Relaxed structures: Na8Cu5O10

One point defect at a time was put into Na8Cu5O10: Na vacancy (site 4 of 5); Cu vacancy (site 2 of 3). The perfect cell has 46 atoms. Its lattice was held, and the atoms relaxed.

Na8Cu5O10 (Cm), spin-polarized, relaxed in r2SCAN:
{"group": "Cm", "cell": {"a": 8.225, "b": 13.896, "c": 5.648, "beta": 111.69}, "sites": [["Cu", "2a", 0.3232, 0, 0.3687], ["Cu", "4b", 0.2922, 0.4006, 0.3089], ["Cu", "4b", 0.3, 0.1991, 0.3391], ["Na", "2a", 0.0006, 0, 0.0034], ["Na", "2a", 0.4315, 0, 0.9428], ["Na", "4b", 0.1137, 0.134, 0.6887], ["Na", "4b", 0.1729, 0.3882, 0.7254], ["Na", "4b", 0.4396, 0.2199, 0.9448], ["O", "2a", 0.2358, 0.5, 0.0571], ["O", "2a", 0.3721, 0.5, 0.5632], ["O", "4b", 0.2369, 0.2909, 0.0843], ["O", "4b", 0.2633, 0.0991, 0.1117], ["O", "4b", 0.3407, 0.3002, 0.5607], ["O", "4b", 0.3656, 0.1074, 0.5984]]}

Na8Cu5O10 (Cm), spin-polarized, relaxed in PBEsol:
{"group": "Cm", "cell": {"a": 8.358, "b": 13.879, "c": 5.638, "beta": 112.1}, "sites": [["Cu", "2a", 0.3189, 0, 0.3688], ["Cu", "4b", 0.2928, 0.4002, 0.3079], ["Cu", "4b", 0.3007, 0.1996, 0.3407], ["Na", "2a", 0.4348, 0, 0.9521], ["Na", "2a", 0.4976, 0.5, 0.9997], ["Na", "4b", 0.1178, 0.1338, 0.6861], ["Na", "4b", 0.1671, 0.388, 0.717], ["Na", "4b", 0.4444, 0.2237, 0.9512], ["O", "2a", 0.2382, 0.5, 0.0599], ["O", "2a", 0.3618, 0.5, 0.5552], ["O", "4b", 0.2378, 0.2938, 0.0815], ["O", "4b", 0.2596, 0.097, 0.1124], ["O", "4b", 0.3452, 0.3038, 0.5633], ["O", "4b", 0.3656, 0.1051, 0.6018]]}

A neutral Na vacancy (site 4 of 5) in Na8Cu5O10 (Cm), 46-atom cell, spin-polarized, relaxed in r2SCAN:
45
Lattice="8.2246 0 0.0167 -2.0143 -6.9482 -5.2521 -2.0143 6.9482 -5.2521" pbc="T T T"
O 1.943 0.029 -10.197
Cu 1.845 -1.373 -8.886
Cu 1.88 1.406 -8.872
Cu -2.131 -0.007 -8.574
O 1.899 0.024 -7.588
O 1.699 -2.758 -7.53
O 1.75 2.79 -7.537
O -2.27 1.494 -7.376
O -2.274 -1.449 -7.338
Na -0.236 -4.691 -6.785
Na 3.532 -1.517 -6.71
Na 3.545 1.659 -6.656
Na 0.146 -1.393 -6.586
Na 0.132 1.495 -6.612
Na 5.849 -2.971 -5.566
Na 5.9 3.054 -5.555
Na 1.856 -3.797 -5.453
Na 5.846 0.035 -5.542
Na 1.725 3.918 -5.504
Na -1.967 -6.821 -5.275
O -0.242 0.063 -4.856
O 3.989 -4.024 -4.763
O -0.192 -2.902 -4.824
O 3.922 4.044 -4.784
O -0.176 2.81 -4.737
O -0.081 5.576 -4.678
O -0.037 -5.562 -4.65
O 4.302 -1.379 -4.576
O 4.352 1.431 -4.561
Cu -0.258 -1.38 -3.638
Cu -0.206 1.377 -3.569
Cu -0.223 -4.172 -3.466
Cu 3.975 -2.749 -3.421
Cu 3.968 2.796 -3.428
Cu -0.234 4.182 -3.436
Cu 4.059 0.028 -3.32
O -0.309 -2.75 -2.317
O -0.239 0.016 -2.317
O -0.281 2.702 -2.279
O 3.881 -1.454 -2.093
O 3.9 1.514 -2.087
Na 1.626 -1.72 -1.688
Na 6.15 -1.56 -1.422
Na 6.137 1.58 -1.43
Na 3.691 0.034 -0.292

A neutral Na vacancy (site 4 of 5) in Na8Cu5O10 (Cm), 46-atom cell, spin-polarized, relaxed in PBEsol:
45
Lattice="8.3582 0 0.0167 -2.0471 -6.9397 -5.2279 -2.0471 6.9397 -5.2279" pbc="T T T"
O 1.982 0.032 -10.145
Cu 1.899 -1.367 -8.854
Cu 1.911 1.419 -8.845
Cu -2.191 0.014 -8.523
O 1.932 0.026 -7.59
O 1.773 -2.701 -7.5
O 1.795 2.751 -7.497
O -2.324 -1.43 -7.306
O -2.314 1.472 -7.315
Na 3.615 -1.519 -6.673
Na 3.631 1.634 -6.653
Na 0.111 -1.424 -6.605
Na 0.116 1.501 -6.596
Na 5.962 -2.997 -5.5
Na 5.967 0.031 -5.469
Na 5.995 3.078 -5.501
Na 1.792 3.871 -5.45
Na 1.852 -3.757 -5.419
Na -2.027 -6.864 -5.234
O 4.018 -4.031 -4.765
O -0.199 -2.845 -4.785
O -0.23 0.024 -4.85
O 3.997 4.079 -4.779
O -0.189 2.857 -4.743
O -0.076 -5.574 -4.627
O -0.088 5.6 -4.625
O 4.371 -1.342 -4.543
O 4.394 1.403 -4.54
Cu -0.23 -1.365 -3.608
Cu -0.208 1.385 -3.577
Cu -0.234 -4.157 -3.435
Cu 4.03 -2.742 -3.401
Cu 4.031 2.803 -3.411
Cu -0.239 4.187 -3.417
Cu 4.114 0.032 -3.295
O -0.287 -2.697 -2.293
O -0.21 -0.001 -2.312
O -0.284 2.722 -2.266
O 3.94 -1.416 -2.066
O 3.95 1.486 -2.069
Na 1.693 -1.756 -1.664
Na 1.762 2.061 -1.597
Na 6.228 -1.552 -1.466
Na 6.218 1.61 -1.469
Na 3.771 0.039 -0.238

A neutral Cu vacancy (site 2 of 3) in Na8Cu5O10 (Cm), 46-atom cell, spin-polarized, relaxed in r2SCAN:
45
Lattice="8.2246 0 0.0167 -2.0143 -6.9482 -5.2521 -2.0143 6.9482 -5.2521" pbc="T T T"
O 1.96 0.207 -10.156
Cu 1.825 1.354 -8.759
Na 2.49 -1.512 -8.712
Cu -2.195 -0.119 -8.588
O 1.558 -3.136 -7.511
O 1.56 0.113 -7.51
O -2.273 1.358 -7.383
O 1.782 2.668 -7.426
O -2.207 -1.51 -7.338
Na 0.056 -1.512 -6.891
Na 3.862 2.141 -6.707
Na -0.052 -4.532 -6.628
Na -0.052 1.507 -6.631
Na 5.731 -2.923 -5.586
Na 5.732 -0.102 -5.582
Na 6.068 -6.112 -5.491
Na 6.067 3.086 -5.488
Na 2.14 -3.085 -5.377
Na 2.14 0.061 -5.375
Na 1.73 3.885 -5.411
O -0.181 -2.952 -4.851
O 3.974 3.716 -4.904
O -0.18 -0.074 -4.848
O -0.107 -5.727 -4.648
O 4.06 -4.143 -4.623
O 3.945 -1.514 -4.556
O 4.061 1.119 -4.623
O -0.108 2.695 -4.649
O -0.008 5.437 -4.583
Cu -0.279 -1.515 -3.626
Cu -0.196 -4.276 -3.49
Cu -0.197 1.249 -3.489
Cu 3.839 2.569 -3.506
Cu 3.939 -2.863 -3.303
Cu 3.939 -0.163 -3.302
Cu -0.182 4.039 -3.334
O -0.309 -2.854 -2.299
O -0.311 -0.173 -2.301
O 3.796 1.255 -2.173
O -0.259 2.557 -2.128
O 3.86 -1.515 -2.015
Na 1.509 -1.514 -1.536
Na 5.876 1.78 -1.455
Na 6.217 -1.514 -1.226
Na 3.746 0.036 -0.162

A neutral Cu vacancy (site 2 of 3) in Na8Cu5O10 (Cm), 46-atom cell, spin-polarized, relaxed in PBEsol:
45
Lattice="8.3582 0 0.0167 -2.0471 -6.9397 -5.2279 -2.0471 6.9397 -5.2279" pbc="T T T"
O 1.993 0.205 -10.132
Na 2.494 -1.512 -8.674
Cu 1.853 1.35 -8.723
Cu -2.23 -0.116 -8.541
O 1.551 -3.13 -7.473
O 1.555 0.108 -7.473
O 1.818 2.657 -7.386
O -2.224 -1.511 -7.297
O -2.311 1.361 -7.346
Na 0.05 -1.511 -6.881
Na 3.924 2.131 -6.702
Na -0.064 -4.547 -6.632
Na -0.063 1.523 -6.632
Na 5.831 -2.928 -5.533
Na 5.832 -0.094 -5.532
Na 6.158 -6.134 -5.433
Na 6.156 3.106 -5.434
Na 1.781 3.859 -5.359
Na 2.169 -3.103 -5.342
Na 2.171 0.079 -5.342
O 4.04 3.712 -4.904
O -0.183 -2.94 -4.825
O -0.182 -0.082 -4.826
O -0.127 -5.725 -4.63
O 4.128 -4.136 -4.604
O 4.129 1.114 -4.603
O -0.127 2.704 -4.631
O 4.007 -1.511 -4.548
O -0.004 5.43 -4.549
Cu -0.263 -1.511 -3.61
Cu -0.199 -4.27 -3.476
Cu -0.199 1.248 -3.477
Cu 3.9 2.567 -3.495
Cu 4.002 -2.85 -3.281
Cu 4.002 -0.173 -3.28
Cu -0.183 4.034 -3.314
O -0.287 -2.838 -2.294
O -0.287 -0.183 -2.295
O 3.866 1.261 -2.158
O -0.264 2.557 -2.12
O 3.919 -1.512 -1.981
Na 1.57 -1.514 -1.538
Na 5.973 1.784 -1.475
Na 6.297 -1.512 -1.249
Na 3.828 0.057 -0.132
